Computed properties of Sb2Y3Al3N8 (Pm)

Sb2Y3Al3N8 was derived from In2Ga3Al3N8 (Pm; itself made from InGa3N4 by substitution) by replacing Ga by Y, then replacing In by Sb.

We optimised the atoms and lattice with plane-wave PBE in VASP, keeping the symmetry. We then ran the hybrid HSE06@PBE (GPAW) on the result. For comparison we relaxed it with the machine-learned potential PET-OMat-S+D3(BJ).

Computing times, on virtual CPUs of a shared server
Method | k-points | One run
PBE (VASP) | 4×7×3 | not given
r2SCAN (VASP) | 4×7×3 | not given
HSE06@PBE (GPAW) | 2×4×2 | 3.8 min on 8 CPUs
PET-OMat-S+D3(BJ) | n/a | under 1 s on 1 CPU
One run is the wall time to compute the 16-atom cell from scratch, at fixed geometry with those k-points, plus any analysis of its bands, orbitals and charges, which differs between methods.

An atom moved by 1.2 Å as the cell relaxed, so its bonds may not be those that it was built with. The HSE06@PBE k-mesh misses a band edge, which was reached by a step of 0.12 eV along the PBE bands.

The crystal is monoclinic (Pm). Its primitive cell in POSCAR format:
Sb2Y3Al3N8
1.0
0.0249 0 -6.1244
0 -3.4186 0
-11.1163 0 0.0476
N Al Y Sb
8 3 3 2
Direct
0.1951 0.5 0.9997
0.1935 0.5 0.5443
0.985 0 0.2841
0.971 0 0.7932
0.4818 0 0.137
0.6329 0 0.5741
0.563 0.5 0.3457
0.5451 0.5 0.8001
0.6695 0 0.2784
0.6702 0 0.7426
0.5032 0.5 0.5132
0.219 0.5 0.2368
0.1902 0.5 0.7486
0.9829 0 0.4897
0.9851 0 0.9829
0.5459 0.5 0.0132

At 0 K, PET-OMat-S+D3(BJ) finds no imaginary vibration in a supercell of 32 atoms.

Band gap (eV): PBE gives 0.58, HSE06@PBE gives 0.95
Formation energy (eV/atom): PBE gives −0.863, PET-OMat-S+D3(BJ) gives −1.016
Volume per atom (Å³): PBE gives 14.55, PET-OMat-S+D3(BJ) gives 14.03
Bulk modulus (GPa): PET-OMat-S+D3(BJ) gives 116

In PBE the gap is indirect; the valence edge is mainly N p and Sb s.